Relaxed structures: BaPdSnSi2

In BaPdSnSi2, one Pd atom in 5 was replaced by Ni, Cd or Au. All runs used one cell of 25 atoms, in which the atoms and the lattice relaxed.

BaPdSnSi2 (I4mm), relaxed in PBEsol:
{"group": "I4mm", "cell": {"a": 4.572, "c": 10.421}, "sites": [["Ba", "2a", 0, 0, 0.0015], ["Pd", "2a", 0, 0, 0.3447], ["Si", "4b", 0, 0.5, 0.2575], ["Sn", "2a", 0, 0, 0.6076]]}

BaPdSnSi2 (I4mm), relaxed in HSE06:
{"group": "I4mm", "cell": {"a": 4.596, "c": 10.547}, "sites": [["Ba", "2a", 0, 0, 0.0009], ["Pd", "2a", 0, 0, 0.3442], ["Si", "4b", 0, 0.5, 0.2572], ["Sn", "2a", 0, 0, 0.6093]]}

Ni substituting for Pd in BaPdSnSi2 (I4mm), 1 in 5, relaxed in r2SCAN:
{"group": "I4", "cell": {"a": 10.269, "c": 10.535}, "sites": [["Ba", "2a", 0, 0, 0.3987], ["Ba", "8c", 0.1008, 0.3019, 0.901], ["Ni", "2a", 0, 0, 0.7457], ["Pd", "8c", 0.1045, 0.3002, 0.2426], ["Si", "4b", 0, 0.5, 0.1573], ["Si", "8c", 0.0933, 0.8125, 0.6615], ["Si", "8c", 0.0962, 0.8005, 0.1553], ["Sn", "2a", 0, 0, 0.0007], ["Sn", "8c", 0.1008, 0.2992, 0.5108]]}

Ni substituting for Pd in BaPdSnSi2 (I4mm), 1 in 5, relaxed in PBEsol:
{"group": "I4", "cell": {"a": 10.162, "c": 10.391}, "sites": [["Ba", "2a", 0, 0, 0.4005], ["Ba", "8c", 0.1006, 0.3016, 0.9017], ["Ni", "2a", 0, 0, 0.7459], ["Pd", "8c", 0.1046, 0.3003, 0.2435], ["Si", "4b", 0, 0.5, 0.1578], ["Si", "8c", 0.0941, 0.8111, 0.662], ["Si", "8c", 0.0962, 0.8008, 0.1558], ["Sn", "2a", 0, 0, 0.9976], ["Sn", "8c", 0.1007, 0.2992, 0.5081]]}

Ni substituting for Pd in BaPdSnSi2 (I4mm), 1 in 5, relaxed in HSE06:
{"group": "I4", "cell": {"a": 10.214, "c": 10.52}, "sites": [["Ba", "2a", 0, 0, 0.3996], ["Ba", "8c", 0.1006, 0.3018, 0.9012], ["Ni", "2a", 0, 0, 0.7454], ["Pd", "8c", 0.1046, 0.3001, 0.2429], ["Si", "4b", 0, 0.5, 0.1576], ["Si", "8c", 0.0936, 0.812, 0.6617], ["Si", "8c", 0.0958, 0.8009, 0.1555], ["Sn", "2a", 0, 0, 0.9993], ["Sn", "8c", 0.1008, 0.2991, 0.5099]]}

Cd substituting for Pd in BaPdSnSi2 (I4mm), 1 in 5, relaxed in r2SCAN:
{"group": "I4", "cell": {"a": 10.452, "c": 10.582}, "sites": [["Ba", "2a", 0, 0, 0.3991], ["Ba", "8c", 0.0965, 0.2977, 0.8994], ["Cd", "2a", 0, 0, 0.7478], ["Pd", "8c", 0.0911, 0.2981, 0.2455], ["Si", "4b", 0, 0.5, 0.1573], ["Si", "8c", 0.107, 0.7988, 0.1583], ["Si", "8c", 0.1131, 0.781, 0.6508], ["Sn", "2a", 0, 0, 0.0259], ["Sn", "8c", 0.0967, 0.3, 0.5102]]}

Cd substituting for Pd in BaPdSnSi2 (I4mm), 1 in 5, relaxed in PBEsol:
{"group": "I4", "cell": {"a": 10.349, "c": 10.419}, "sites": [["Ba", "2a", 0, 0, 0.3999], ["Ba", "8c", 0.097, 0.2976, 0.9003], ["Cd", "2a", 0, 0, 0.7474], ["Pd", "8c", 0.0916, 0.2981, 0.2462], ["Si", "4b", 0, 0.5, 0.1579], ["Si", "8c", 0.1063, 0.7988, 0.1587], ["Si", "8c", 0.1114, 0.7824, 0.6511], ["Sn", "2a", 0, 0, 0.0234], ["Sn", "8c", 0.0973, 0.3002, 0.5082]]}

Cd substituting for Pd in BaPdSnSi2 (I4mm), 1 in 5, relaxed in HSE06:
{"group": "I4", "cell": {"a": 10.401, "c": 10.576}, "sites": [["Ba", "2a", 0, 0, 0.3986], ["Ba", "8c", 0.0968, 0.2978, 0.8999], ["Cd", "2a", 0, 0, 0.7486], ["Pd", "8c", 0.091, 0.2981, 0.2461], ["Si", "4b", 0, 0.5, 0.1574], ["Si", "8c", 0.1072, 0.7986, 0.1581], ["Si", "8c", 0.113, 0.781, 0.6507], ["Sn", "2a", 0, 0, 0.0255], ["Sn", "8c", 0.0966, 0.3, 0.5095]]}

Au substituting for Pd in BaPdSnSi2 (I4mm), 1 in 5, relaxed in r2SCAN:
{"group": "I4", "cell": {"a": 10.388, "c": 10.538}, "sites": [["Au", "2a", 0, 0, 0.7402], ["Ba", "2a", 0, 0, 0.4005], ["Ba", "8c", 0.0986, 0.2985, 0.9004], ["Pd", "8c", 0.0974, 0.2994, 0.2447], ["Si", "4b", 0, 0.5, 0.1575], ["Si", "8c", 0.102, 0.7994, 0.1582], ["Si", "8c", 0.1048, 0.7921, 0.6541], ["Sn", "2a", 0, 0, 0.017], ["Sn", "8c", 0.0991, 0.3003, 0.5105]]}

Au substituting for Pd in BaPdSnSi2 (I4mm), 1 in 5, relaxed in PBEsol:
{"group": "I4", "cell": {"a": 10.283, "c": 10.394}, "sites": [["Au", "2a", 0, 0, 0.7418], ["Ba", "2a", 0, 0, 0.4014], ["Ba", "8c", 0.0989, 0.2988, 0.9012], ["Pd", "8c", 0.0973, 0.2993, 0.2455], ["Si", "4b", 0, 0.5, 0.1579], ["Si", "8c", 0.1018, 0.7996, 0.1584], ["Si", "8c", 0.1044, 0.7926, 0.6544], ["Sn", "2a", 0, 0, 0.0139], ["Sn", "8c", 0.0993, 0.3003, 0.5083]]}

Au substituting for Pd in BaPdSnSi2 (I4mm), 1 in 5, relaxed in HSE06:
{"group": "I4", "cell": {"a": 10.337, "c": 10.527}, "sites": [["Au", "2a", 0, 0, 0.7417], ["Ba", "2a", 0, 0, 0.4008], ["Ba", "8c", 0.0988, 0.2987, 0.9007], ["Pd", "8c", 0.0973, 0.2993, 0.2452], ["Si", "4b", 0, 0.5, 0.1575], ["Si", "8c", 0.102, 0.7996, 0.1581], ["Si", "8c", 0.1047, 0.792, 0.654], ["Sn", "2a", 0, 0, 0.0158], ["Sn", "8c", 0.0992, 0.3003, 0.5097]]}
